Relaxed structures from a DFT study of Al on Zr's site in ZrSiO4 (I41/amd)

They can include metastable forms and reference structures, such as a clean host or a free molecule. Learned potentials proposed many of the starting structures, and made any amorphous part.

A periodic cell (AlO168Si42Zr41, charge +1), relaxed in r2SCAN:
252
Lattice="-13.2452 0 5.988 -6.6226 -13.2452 0 3.3113 3.3113 14.9701" pbc="T T T"
Si -3.312 -4.986 0.757
O -6.627 -12.713 1.174
O -6.652 -10.199 1.168
O -9.945 -12.804 1.828
O -3.304 -3.754 1.816
O -3.352 -6.196 1.851
Si -6.633 -11.458 2.217
Si -6.64 -5.081 2.218
Zr -3.311 -1.653 2.241
O -5.429 -8.26 2.586
O -7.849 -8.27 2.746
O -5.407 -1.673 2.667
O -1.216 -1.629 2.658
O -12.035 -11.575 3.327
O -7.845 -11.518 3.311
O -5.414 -11.524 3.304
O -7.843 -5.02 3.313
O -5.414 -5.028 3.294
Zr -9.934 -11.588 3.744
Zr -9.929 -4.966 3.745
Zr -3.322 -4.947 3.739
Si -6.624 -1.67 3.744
Si -6.578 -8.27 3.766
O -9.958 -9.496 4.177
O -9.958 -7.057 4.177
O -3.3 -7.061 4.213
O -9.933 -2.877 4.17
O -3.313 -2.868 4.157
O -3.315 -0.432 4.162
O -13.31 -9.483 4.843
O -6.565 -9.487 4.828
O -13.315 -7.076 4.836
O -6.569 -7.056 4.832
O -6.619 -2.887 4.815
O -6.63 -0.443 4.81
O 0.005 -0.42 4.803
Zr -13.259 -11.603 5.238
Zr -6.627 -11.58 5.229
Si -9.949 -8.277 5.246
Zr -13.25 -4.953 5.241
Zr -6.621 -4.968 5.237
Si -9.932 -1.653 5.239
Si -3.311 -1.65 5.235
O -4.524 -4.959 5.649
O -17.789 -11.559 5.665
O -11.165 -11.581 5.672
O -8.722 -11.589 5.66
O -15.353 -11.549 5.668
O -11.159 -4.973 5.669
O -8.714 -4.97 5.662
O -2.081 -4.963 5.653
O -11.179 -8.276 6.317
O -8.724 -8.276 6.309
O -4.52 -8.279 6.348
O -8.712 -1.654 6.314
O -4.53 -1.652 6.308
O -2.088 -1.653 6.301
O -11.152 -1.648 6.312
O -15.849 -8.267 6.375
Si -16.575 -11.557 6.743
Si -9.939 -11.587 6.739
Zr -13.222 -8.275 6.723
Si -9.934 -4.967 6.737
Si -3.302 -4.968 6.72
Zr -6.618 -1.66 6.741
Zr -13.243 -1.618 6.741
Zr -6.615 -8.273 6.755
O -13.272 -10.355 7.162
O -6.633 -10.365 7.162
O -13.264 -6.188 7.161
O -6.614 -6.182 7.166
O -13.249 -3.735 7.154
O -6.615 -3.746 7.167
O -6.629 0.446 7.156
O 0.002 0.443 7.151
O -9.936 -10.366 7.809
O -16.616 -10.343 7.833
O -9.933 -6.188 7.809
O -3.305 -6.185 7.801
O -9.929 -3.746 7.807
O -3.306 -3.748 7.792
O -3.316 0.439 7.814
O -9.936 0.456 7.805
Si -13.257 -11.582 8.234
Si -6.627 -11.589 8.23
Zr -9.92 -8.279 8.247
Si -13.248 -4.955 8.227
Si -6.613 -4.965 8.242
Zr -9.928 -1.651 8.226
Zr -3.304 -1.652 8.225
Zr -3.304 -8.289 8.255
Zr -16.539 -8.27 8.38
O -14.455 -8.276 8.621
O -12.026 -8.28 8.639
O -12.024 -1.63 8.643
O -1.21 -1.632 8.636
O -7.838 -8.261 8.665
O -5.405 -8.282 8.666
O -5.397 -1.666 8.658
O -7.835 -1.648 8.663
O -14.478 -11.586 9.304
O -12.033 -11.583 9.302
O -14.471 -4.97 9.296
O -12.024 -4.966 9.297
O -7.833 -4.967 9.313
O -5.393 -4.967 9.32
O -1.224 1.65 9.305
O 1.217 1.657 9.302
Zr -16.575 -11.606 9.731
Si -13.237 -8.28 9.72
Si -6.62 -8.27 9.742
Zr -9.922 -4.967 9.727
Zr -3.293 -4.967 9.682
Si -6.613 -1.66 9.735
Si -13.241 -1.638 9.719
Si 0.009 -1.638 9.707
Zr -3.315 1.647 9.735
O -9.926 -2.877 10.146
O -3.261 -2.88 10.129
O -9.932 -0.442 10.147
O -16.545 -9.493 10.199
O -9.93 -9.503 10.155
O -9.928 -7.063 10.155
O -3.346 -7.07 10.174
O -3.336 -0.447 10.171
O -13.253 -9.499 10.79
O -6.649 -9.499 10.799
O -13.249 -7.06 10.784
O -6.603 -7.052 10.819
O -13.24 -2.865 10.781
O -6.62 -2.879 10.812
O -6.59 -0.444 10.812
O 0.008 -0.429 10.795
Si -9.924 -8.283 11.228
Si -3.319 -8.32 11.221
Zr -13.232 -4.962 11.208
Zr -6.604 -4.964 11.249
Si -9.924 -1.662 11.222
Si -3.293 -1.682 11.224
Zr -6.624 1.65 11.226
Zr 0.001 1.668 11.224
Si -16.544 -8.278 11.281
O -2.061 -5.065 11.528
O -17.776 -11.604 11.644
O -15.335 -11.607 11.649
O -11.129 -4.969 11.645
O -8.685 -4.97 11.655
O -4.492 -4.82 11.674
O -4.53 1.647 11.661
O -2.092 1.638 11.657
O 2.092 1.653 11.651
O -4.55 -8.406 12.27
O -15.319 -8.28 12.329
O -11.144 -8.287 12.297
O -8.707 -8.281 12.303
O -4.484 -1.769 12.34
O -11.143 -1.662 12.293
O -8.703 -1.662 12.295
O -2.077 -1.648 12.302
Si -3.241 -5.152 12.621
Zr -13.229 -8.281 12.725
Zr -6.61 -8.28 12.733
Si -9.908 -4.974 12.72
Zr -6.617 -1.67 12.73
Zr -13.237 -1.645 12.706
Zr 0.014 -1.628 12.698
Si -9.934 1.644 12.719
Si -3.309 1.644 12.73
O -13.241 -10.379 13.146
O -6.638 -10.373 13.149
O -13.212 -6.187 13.117
O -13.213 -3.74 13.117
O -6.536 -6.183 13.169
O -6.568 -3.753 13.18
O -6.605 0.422 13.15
O 0.003 0.435 13.155
O -3.396 -6.381 13.569
O -16.555 -10.379 13.786
O -9.928 -10.391 13.81
O -9.899 -6.191 13.797
O -2.788 -3.921 13.757
O -9.896 -3.758 13.798
O -9.93 0.427 13.795
O -3.31 0.414 13.807
Zr -9.924 -8.29 14.221
Zr -3.326 -8.286 14.212
Si -13.205 -4.964 14.179
Zr -9.926 -1.662 14.216
Zr -3.293 -1.633 14.238
Si -6.615 1.645 14.22
Si -0.003 1.658 14.224
Si -6.491 -4.972 14.259
O -12.013 -8.288 14.636
O -5.411 -8.293 14.649
O -7.828 -1.664 14.644
O -5.387 -1.672 14.648
O -12.014 -1.642 14.628
O -14.452 -8.273 14.652
O -7.844 -8.273 14.653
O -1.912 -4.63 14.745
O -1.222 -1.683 14.653
O -14.432 -4.964 15.236
O -11.989 -4.969 15.259
O -7.739 -4.982 15.318
O -5.238 -4.944 15.306
O -7.835 1.644 15.292
O -5.395 1.639 15.294
O -1.223 1.642 15.298
O 1.217 1.669 15.296
Si -13.228 -8.289 15.715
Si -6.625 -8.274 15.724
Zr -9.89 -4.98 15.7
Si -6.612 -1.667 15.721
Zr -9.933 1.641 15.711
Zr -3.313 1.64 15.738
O -16.542 -9.516 16.11
O -9.928 -7.064 16.141
Al -3.556 -4.979 16.119
O -3.389 -3.003 16.11
O -9.92 -2.893 16.142
O -9.923 -0.452 16.14
O -3.306 -0.52 16.129
O -9.936 -9.509 16.153
O -13.235 -2.868 16.747
O -13.223 -9.51 16.785
O -13.213 -7.069 16.784
O -6.613 -7.05 16.795
O -6.619 -2.886 16.796
O -6.616 -0.446 16.793
Zr -13.222 -4.968 17.129
Si -9.94 -8.281 17.219
Zr -6.634 -4.966 17.243
Si -9.925 -1.671 17.212
Zr -6.626 1.65 17.215
O -11.166 -4.986 17.622
O -8.714 1.648 17.641
O -4.528 1.629 17.636
O -8.727 -4.971 17.66
O -15.327 -8.36 18.256
O -11.161 -8.272 18.294
O -11.149 -1.662 18.281
O -8.714 -1.676 18.296
Zr -13.263 -8.283 18.71
Si -9.97 -4.971 18.712
Si -9.935 1.65 18.713
O -13.294 -3.718 19.038
O -13.41 -6.17 19.108
O -6.616 2.878 19.138
O -9.941 0.431 19.787
O -9.928 2.857 19.802
Si -13.512 -4.902 20.086
O -12.033 -1.682 20.635

A periodic cell (AlO64Si16Zr15, charge -1), relaxed in r2SCAN:
96
Lattice="6.6226 -6.6226 5.988 6.6226 6.6226 5.988 -6.6226 -6.6226 5.988" pbc="T T T"
O -1.223 -1.656 2.668
O 1.212 -1.656 2.667
Si -0.005 -1.656 3.742
Zr 3.308 1.661 3.735
O 3.348 -2.871 4.166
O 3.348 -0.44 4.165
O -0.005 -2.877 4.81
O -0.004 -0.434 4.809
Zr -0.005 -4.984 5.218
Si 3.404 -1.656 5.258
O -4.532 -4.956 5.659
O -2.095 -4.962 5.657
O 2.087 -4.965 5.656
O 4.524 -4.955 5.659
O 4.525 1.644 5.66
O 2.086 1.654 5.655
O 2.157 -1.656 6.31
O 4.658 -1.655 6.301
Al 6.616 -1.653 6.44
Si -3.315 -4.964 6.731
Si 3.307 -4.963 6.731
Zr -0.003 -1.655 6.738
Si 3.307 1.652 6.73
Zr 6.621 4.966 6.737
O 6.621 -3.606 7.122
O 6.621 0.295 7.122
O -0.003 -6.181 7.156
O 6.619 -6.108 7.153
O -0.003 -3.746 7.151
O 6.619 2.797 7.154
O -3.32 -6.188 7.801
O 3.311 -6.188 7.801
O -3.31 -3.751 7.806
O 3.302 -3.751 7.807
O 3.301 0.44 7.806
O 3.311 2.877 7.8
Zr -3.312 -8.281 8.231
Zr 3.302 -8.278 8.235
Si -0.004 -4.961 8.228
Si 6.62 -4.838 8.19
Zr 3.375 -1.655 8.233
Si 6.62 1.527 8.191
O -1.222 -8.277 8.625
O 1.214 -8.277 8.623
O -1.222 -1.656 8.643
O 1.218 -1.656 8.646
O 5.339 -1.656 8.767
O 7.913 -1.656 8.787
O -1.223 -4.969 9.298
O 1.217 -4.968 9.298
O 5.404 -4.909 9.283
O 7.835 -4.907 9.285
O 5.402 1.597 9.283
O 7.836 1.596 9.284
Si -0.004 -8.278 9.694
Zr 3.309 -4.961 9.726
Si -0.003 -1.655 9.724
Si 6.62 -1.656 9.72
Zr 3.309 1.649 9.724
Zr 9.932 1.653 9.722
O 3.262 -9.495 10.155
O 3.263 -7.061 10.155
O 3.266 -2.884 10.168
O 9.982 -2.886 10.171
O 3.266 -0.427 10.169
O 9.982 -0.424 10.172
O -0.003 -9.485 10.769
O -0.003 -7.072 10.771
O -0.005 -2.876 10.808
O 6.614 -2.873 10.823
O -0.005 -0.436 10.809
O 6.615 -0.439 10.824
Zr -0.004 -11.551 11.234
Si 3.206 -8.278 11.246
Zr -0.003 -5.004 11.234
Zr 6.616 -4.95 11.21
Si 3.288 -1.656 11.225
Si 9.952 -1.655 11.225
O 2.091 -4.978 11.647
O 4.528 -4.972 11.644
O 1.951 -8.278 12.291
O 4.454 -8.279 12.297
O 2.077 -1.656 12.31
O 4.514 -1.655 12.29
O 8.723 -1.655 12.287
O 11.16 -1.655 12.315
Si 3.308 -4.97 12.719
Zr 6.616 -1.657 12.695
O 6.619 -6.189 13.14
O 6.62 -3.751 13.146
O 3.313 -6.184 13.794
O 3.303 -3.747 13.788
Zr 3.245 -8.278 14.226
Si 6.619 -4.973 14.216
O 5.4 -4.965 15.286
O 7.84 -4.966 15.286

A periodic cell (AlO64Si16Zr15, charge +1), relaxed in HSE06:
96
Lattice="6.6226 -6.6226 5.988 6.6226 6.6226 5.988 -6.6226 -6.6226 5.988" pbc="T T T"
O -1.205 -1.672 2.676
O 1.229 -1.653 2.694
Si 0.001 -1.66 3.756
Zr 3.309 1.637 3.756
O 3.394 -2.857 4.176
O 3.366 -0.441 4.195
O -0.018 -0.458 4.847
O -0.013 -2.855 4.862
Zr -0.001 -4.972 5.236
Si 3.453 -1.657 5.273
O 4.524 -4.962 5.648
O -4.531 -4.934 5.675
O -2.099 -4.934 5.672
O 2.092 -4.913 5.653
O 2.107 1.642 5.665
O 4.543 1.635 5.66
O 2.197 -1.666 6.333
O 4.687 -1.633 6.338
Si 3.314 -4.942 6.726
Zr 0.132 -1.666 6.729
Si 3.329 1.642 6.741
Si -3.315 -4.94 6.755
Zr 6.655 4.991 6.771
O 0.037 -6.173 7.142
Al 6.392 -1.671 7.145
O 6.548 0.337 7.141
O 6.63 2.818 7.149
O 6.628 -6.11 7.168
O -0.02 -3.737 7.184
O 6.603 -3.601 7.164
O -3.308 -6.172 7.826
O 3.314 -6.165 7.786
O 3.336 -3.727 7.813
O 3.331 0.424 7.819
O 3.344 2.862 7.81
O -3.334 -3.743 7.862
Zr 3.335 -8.274 8.185
Si 0.016 -4.977 8.241
Si 6.627 -4.855 8.214
Si 6.602 1.571 8.215
Zr -3.288 -8.268 8.26
Zr 3.34 -1.644 8.274
O 1.239 -8.387 8.547
O -1.168 -1.658 8.619
O 7.839 -1.651 8.574
O -1.182 -8.151 8.677
O 1.249 -1.665 8.656
O 5.422 -1.652 8.736
O 1.232 -4.942 9.316
O 5.419 -4.912 9.314
O 7.837 -4.93 9.313
O 5.4 1.633 9.32
O 7.821 1.627 9.3
O -1.176 -5.052 9.351
Si 0.061 -8.472 9.638
Zr 3.328 -4.931 9.712
Si 0.028 -1.663 9.734
Si 6.695 -1.655 9.75
Zr 3.292 1.66 9.736
Zr 9.935 1.675 9.732
O 3.143 -9.468 10.125
O 3.257 -7.027 10.062
O 3.315 -2.856 10.174
O 9.995 -2.872 10.188
O 3.315 -0.431 10.176
O 9.964 -0.44 10.183
O -0.092 -9.706 10.576
O 0.513 -7.246 10.771
O 0.013 -2.883 10.814
O 6.695 -2.865 10.823
O 0.021 -0.472 10.83
O 6.69 -0.442 10.815
Si 3.018 -8.206 11.11
Zr -0.012 -11.606 11.218
Zr 6.623 -4.968 11.228
Zr 0.019 -4.922 11.253
Si 9.983 -1.653 11.257
Si 3.325 -1.644 11.255
O 1.365 -7.93 11.722
O 2.096 -4.971 11.661
O 4.524 -4.997 11.653
O 2.111 -1.652 12.335
O 8.757 -1.653 12.297
O 11.196 -1.651 12.323
O 4.548 -1.649 12.321
O 3.965 -8.272 12.374
Si 3.313 -4.978 12.741
Zr 6.647 -1.655 12.706
O 6.638 -6.224 13.118
O 6.587 -3.78 13.156
O 3.248 -6.186 13.83
O 3.335 -3.747 13.811
Si 6.614 -5.02 14.216
Zr 3.363 -8.268 14.361
O 5.38 -5.105 15.26
O 7.848 -5.054 15.269

A periodic cell (AlO64Si16Zr15, charge -1), relaxed in HSE06:
96
Lattice="6.6226 -6.6226 5.988 6.6226 6.6226 5.988 -6.6226 -6.6226 5.988" pbc="T T T"
O -1.216 -1.66 2.669
O 1.216 -1.66 2.67
Si 0 -1.66 3.743
Zr 3.319 1.653 3.75
O 3.366 -2.872 4.183
O 3.368 -0.448 4.181
O 0 -2.873 4.823
O 0 -0.449 4.825
Zr 0 -4.977 5.238
Si 3.434 -1.659 5.28
O -4.523 -4.975 5.663
O -2.094 -4.967 5.668
O 2.095 -4.967 5.668
O 4.523 -4.975 5.662
O 2.095 1.647 5.668
O 4.524 1.655 5.663
O 2.173 -1.659 6.325
O 4.657 -1.657 6.356
Si -3.315 -4.971 6.743
Si 3.315 -4.971 6.742
Zr 0 -1.658 6.741
Si 3.314 1.651 6.742
Zr 6.624 4.964 6.732
Al 6.625 -1.662 7.038
O 0.001 -3.745 7.141
O 0.001 -6.173 7.169
O 6.623 -6.115 7.157
O 6.624 -3.631 7.171
O 6.623 0.306 7.17
O 6.622 2.792 7.159
O -3.314 -6.187 7.822
O 3.314 -6.187 7.822
O -3.323 -3.758 7.819
O 3.323 -3.758 7.819
O 3.321 0.439 7.819
O 3.316 2.868 7.821
Zr -3.292 -8.284 8.249
Si 0 -4.949 8.236
Si 6.623 -4.878 8.22
Zr 3.35 -1.659 8.226
Si 6.623 1.554 8.22
Zr 3.292 -8.284 8.254
O -1.215 -8.286 8.629
O 1.215 -8.286 8.628
O -1.216 -1.661 8.65
O 1.216 -1.661 8.649
O 5.416 -1.659 8.694
O 7.829 -1.659 8.693
O -1.227 -4.92 9.292
O 1.228 -4.92 9.293
O 5.41 -4.932 9.315
O 7.836 -4.932 9.315
O 5.408 1.609 9.313
O 7.837 1.61 9.314
Si 0 -8.281 9.736
Zr 3.307 -4.969 9.74
Si 0 -1.659 9.738
Zr 3.303 1.652 9.737
Zr 9.942 1.652 9.735
Si 6.623 -1.659 9.769
O 3.257 -9.495 10.171
O 3.254 -7.069 10.17
O 3.312 -2.875 10.159
O 9.933 -2.875 10.159
O 3.311 -0.443 10.159
O 9.934 -0.443 10.159
O 0 -9.56 10.691
O 0 -6.989 10.672
O 0 -2.875 10.822
O 6.623 -2.874 10.842
O 0 -0.441 10.82
O 6.624 -0.446 10.845
Zr 0.001 -11.518 11.224
Zr 0 -5.041 11.219
Zr 6.621 -4.967 11.232
Si 3.305 -1.659 11.233
Si 9.941 -1.659 11.233
Si 3.189 -8.281 11.267
O 2.098 -4.967 11.651
O 4.528 -4.976 11.656
O 1.966 -8.28 12.344
O 4.449 -8.283 12.314
O 2.092 -1.659 12.313
O 4.523 -1.658 12.307
O 8.724 -1.659 12.309
O 11.152 -1.659 12.314
Si 3.308 -4.971 12.73
Zr 6.622 -1.663 12.756
O 6.623 -6.199 13.135
O 6.623 -3.77 13.153
O 3.3 -6.183 13.807
O 3.306 -3.754 13.809
Zr 3.274 -8.28 14.215
Si 6.623 -4.99 14.224
O 5.397 -5.012 15.284
O 7.848 -5.012 15.283

A periodic cell (AlO64Si16Zr15, net moment 1 μB), relaxed in HSE06:
96
Lattice="6.6226 -6.6226 5.988 6.6226 6.6226 5.988 -6.6226 -6.6226 5.988" pbc="T T T"
O -1.224 -1.662 2.674
O 1.203 -1.661 2.659
Si -0.005 -1.663 3.744
Zr 3.307 1.642 3.746
O 3.336 -2.868 4.166
O 3.336 -0.444 4.167
O 0.008 -2.872 4.827
O 0.006 -0.451 4.826
Zr -0.001 -4.971 5.238
Si 3.393 -1.657 5.255
O -4.522 -4.968 5.668
O -2.092 -4.96 5.664
O 2.094 -4.972 5.667
O 4.523 -4.958 5.666
O 2.091 1.655 5.663
O 4.519 1.665 5.66
O 2.165 -1.657 6.327
O 4.638 -1.659 6.306
Al 6.563 -1.668 6.384
Si -3.308 -4.964 6.743
Si 3.313 -4.966 6.746
Zr 0.035 -1.66 6.738
Si 3.309 1.658 6.743
Zr 6.619 4.961 6.743
O 6.625 -3.623 7.13
O 6.638 0.286 7.149
O -0.006 -6.174 7.17
O 6.617 -6.109 7.157
O 0.004 -3.742 7.161
O 6.621 2.778 7.156
O -3.317 -6.182 7.821
O 3.32 -6.186 7.825
O -3.295 -3.751 7.823
O 3.31 -3.752 7.821
O 3.316 0.44 7.814
O 3.307 2.875 7.824
Zr -3.318 -8.283 8.235
Si -0.002 -4.956 8.243
Si 6.619 -4.85 8.206
Zr 3.369 -1.654 8.233
Si 6.622 1.524 8.211
Zr 3.3 -8.28 8.258
O -1.225 -8.28 8.636
O 1.208 -8.278 8.633
O -1.186 -1.668 8.653
O 1.238 -1.657 8.653
O 5.421 -1.653 8.707
O 7.949 -1.773 8.926
O -1.221 -4.955 9.317
O 1.215 -4.965 9.317
O 5.412 -4.916 9.309
O 7.832 -4.911 9.306
O 5.409 1.602 9.307
O 7.835 1.582 9.309
Si -0.007 -8.279 9.701
Zr 3.311 -4.967 9.741
Si 0.033 -1.66 9.744
Zr 3.31 1.653 9.738
Zr 9.937 1.66 9.736
Si 6.545 -1.668 9.811
O 9.904 -2.851 10.149
O 3.244 -9.491 10.18
O 3.246 -7.068 10.178
O 3.312 -2.873 10.161
O 3.309 -0.44 10.161
O 9.982 -0.428 10.161
O -0.005 -9.481 10.784
O -0.011 -7.078 10.785
O 0.011 -2.875 10.825
O 0.006 -0.446 10.827
O 6.592 -2.881 10.868
O 6.598 -0.443 10.858
Zr 0.001 -11.563 11.243
Zr 0.004 -5.001 11.245
Zr 6.619 -4.982 11.234
Si 3.3 -1.656 11.235
Si 9.937 -1.636 11.242
Si 3.188 -8.279 11.273
O 2.099 -4.967 11.652
O 4.531 -4.98 11.654
O 4.456 -8.28 12.314
O 2.084 -1.658 12.314
O 4.514 -1.656 12.314
O 11.153 -1.671 12.315
O 8.717 -1.637 12.308
O 1.957 -8.279 12.367
Si 3.311 -4.972 12.729
Zr 6.614 -1.657 12.75
O 6.623 -6.2 13.151
O 6.626 -3.764 13.16
O 3.314 -6.189 13.805
O 3.306 -3.756 13.807
Zr 3.386 -8.271 14.212
Si 6.624 -4.983 14.232
O 5.405 -4.975 15.303
O 7.841 -4.98 15.307

A periodic cell (AlO64Si16Zr15, net moment 1 μB), relaxed in HSE06:
96
Lattice="6.6226 -6.6226 5.988 6.6226 6.6226 5.988 -6.6226 -6.6226 5.988" pbc="T T T"
O -1.228 -1.479 2.596
O 1.227 -1.478 2.596
Si -0.001 -1.579 3.633
Zr 3.328 1.647 3.75
O -0.001 -3.157 4.107
O 3.257 -2.882 4.153
O 3.349 -0.458 4.189
O -0.002 -0.606 4.903
Zr -0.001 -5.143 5.325
Si 3.33 -1.688 5.269
O -4.52 -4.964 5.665
O -2.081 -4.984 5.687
O 2.081 -4.984 5.685
O 4.519 -4.964 5.664
O 2.089 1.638 5.67
O 4.529 1.677 5.662
O 2.068 -1.7 6.316
O 4.533 -1.747 6.348
O 6.623 -0.01 6.671
Si 3.318 1.645 6.742
Zr 6.623 5.067 6.69
Si -3.311 -4.976 6.751
Si 3.31 -4.975 6.751
Al 6.645 -1.858 6.844
Zr -0.001 -1.591 6.878
O 6.622 -6.092 7.11
O 0 -3.733 7.054
O 0 -6.18 7.216
O 6.625 -3.68 7.192
O 6.622 2.918 7.269
O -3.286 -6.194 7.825
O 3.285 -6.194 7.825
O -3.328 -3.771 7.832
O 3.326 -3.773 7.833
O 3.27 0.428 7.811
O 3.34 2.863 7.82
Zr -3.293 -8.281 8.235
Zr 3.292 -8.281 8.24
Si -0.001 -4.893 8.231
Si 6.623 -4.922 8.239
Zr 3.377 -1.673 8.213
O -1.212 -8.352 8.655
O 1.212 -8.352 8.653
O -1.213 -1.651 8.687
O 1.213 -1.651 8.685
O 5.409 -1.672 8.659
O 7.832 -1.672 8.652
Si 6.622 2.343 8.747
O 5.415 -5 9.325
O 7.829 -5.002 9.326
O -1.227 -4.83 9.28
O 1.226 -4.83 9.28
O 5.378 1.509 9.312
O 7.867 1.509 9.312
Si 0 -8.254 9.746
Zr 3.294 -4.974 9.741
Si 6.622 -1.686 9.715
Zr 3.308 1.634 9.739
Zr 9.937 1.636 9.736
Si 0.001 -1.639 9.77
O 3.364 -9.506 10.142
O 3.271 -7.079 10.178
O 3.345 -2.883 10.155
O 9.899 -2.882 10.154
O 3.327 -0.443 10.159
O 9.917 -0.444 10.158
O 0 -6.854 10.514
O 6.625 -2.911 10.8
O 0 -0.388 10.805
O 0.002 -9.374 10.916
O 0 -2.83 10.87
O 6.625 -0.509 10.861
Zr 0.001 -11.49 11.245
Zr 0.001 -4.987 11.244
Zr 6.621 -4.972 11.222
Si 3.325 -1.665 11.225
Si 9.919 -1.665 11.225
Si 3.29 -8.311 11.255
O 4.533 -4.984 11.659
O 2.093 -4.945 11.651
O 2.085 -8.371 12.334
O 4.549 -8.323 12.306
O 2.105 -1.652 12.29
O 4.538 -1.667 12.312
O 8.708 -1.667 12.314
O 11.139 -1.651 12.291
Si 3.304 -4.978 12.731
Zr 6.621 -1.705 12.757
O 6.623 -3.766 13.121
O 6.622 -6.169 13.19
O 3.35 -6.197 13.799
O 3.282 -3.759 13.808
Zr 3.25 -8.295 14.202
Si 6.622 -4.934 14.245
O 5.411 -4.9 15.317
O 7.834 -4.9 15.317

A periodic cell (AlO64Si16Zr15, charge +1), relaxed in DD-RSH-CAM:
96
Lattice="6.6226 -6.6226 5.988 6.6226 6.6226 5.988 -6.6226 -6.6226 5.988" pbc="T T T"
O -1.198 -1.665 2.682
O 1.219 -1.649 2.694
Si 0.002 -1.658 3.759
Zr 3.312 1.636 3.753
O 3.401 -2.852 4.177
O 3.389 -0.449 4.196
O -0.005 -2.845 4.865
O -0.009 -0.467 4.853
Zr 0 -4.97 5.236
Si 3.471 -1.658 5.269
O 4.521 -4.958 5.647
O -4.522 -4.931 5.679
O -2.105 -4.929 5.676
O 2.104 -4.917 5.653
O 2.12 1.637 5.664
O 4.542 1.638 5.66
O 2.226 -1.665 6.335
O 4.69 -1.638 6.344
Si 3.319 -4.94 6.725
Zr 0.18 -1.668 6.733
Si 3.334 1.64 6.74
Si -3.313 -4.941 6.758
Zr 6.657 4.992 6.773
O 0.034 -6.165 7.146
O 6.548 0.343 7.149
O 6.627 -6.096 7.166
O -0.001 -3.743 7.181
O 6.598 -3.602 7.176
Al 6.384 -1.673 7.162
O 6.631 2.812 7.155
O -3.306 -6.17 7.825
O 3.321 -6.154 7.785
O 3.337 -3.734 7.814
O 3.336 0.431 7.818
O 3.343 2.852 7.808
O -3.325 -3.758 7.872
Zr 3.329 -8.275 8.188
Si 0.02 -4.973 8.24
Si 6.627 -4.854 8.22
Si 6.603 1.572 8.221
Zr -3.291 -8.267 8.256
Zr 3.348 -1.639 8.287
O 1.226 -8.381 8.537
O -1.159 -1.66 8.611
O 7.828 -1.649 8.58
O -1.178 -8.17 8.661
O 1.25 -1.663 8.661
O 5.432 -1.65 8.74
O 1.226 -4.941 9.317
O 5.423 -4.914 9.316
O 7.832 -4.927 9.314
O 5.407 1.637 9.322
O 7.815 1.626 9.305
O -1.163 -5.039 9.352
Si 0.056 -8.478 9.626
Zr 3.326 -4.933 9.717
Si 0.026 -1.662 9.729
Zr 3.295 1.658 9.738
Zr 9.941 1.673 9.725
Si 6.696 -1.653 9.755
O 3.122 -9.461 10.113
O 3.23 -7.029 10.054
O 9.995 -2.866 10.196
O 3.316 -2.849 10.175
O 3.316 -0.437 10.178
O 9.971 -0.447 10.191
O -0.081 -9.712 10.555
O 0.48 -7.26 10.755
O 0.014 -2.873 10.81
O 6.693 -2.857 10.825
O 0.017 -0.476 10.825
O 6.69 -0.447 10.819
Si 2.959 -8.204 11.09
Zr -0.01 -11.599 11.211
Zr 6.628 -4.969 11.224
Zr 0.024 -4.908 11.262
Si 9.985 -1.653 11.262
Si 3.323 -1.644 11.255
O 1.328 -7.924 11.694
O 2.102 -4.978 11.667
O 4.518 -5.001 11.657
O 2.115 -1.65 12.332
O 4.539 -1.65 12.319
O 8.766 -1.651 12.301
O 11.19 -1.652 12.329
O 3.856 -8.275 12.376
Si 3.314 -4.978 12.744
Zr 6.644 -1.655 12.702
O 6.647 -6.224 13.117
O 6.595 -3.797 13.148
O 3.259 -6.173 13.839
O 3.334 -3.75 13.808
Si 6.62 -5.025 14.212
Zr 3.36 -8.27 14.367
O 5.393 -5.108 15.255
O 7.846 -5.065 15.265
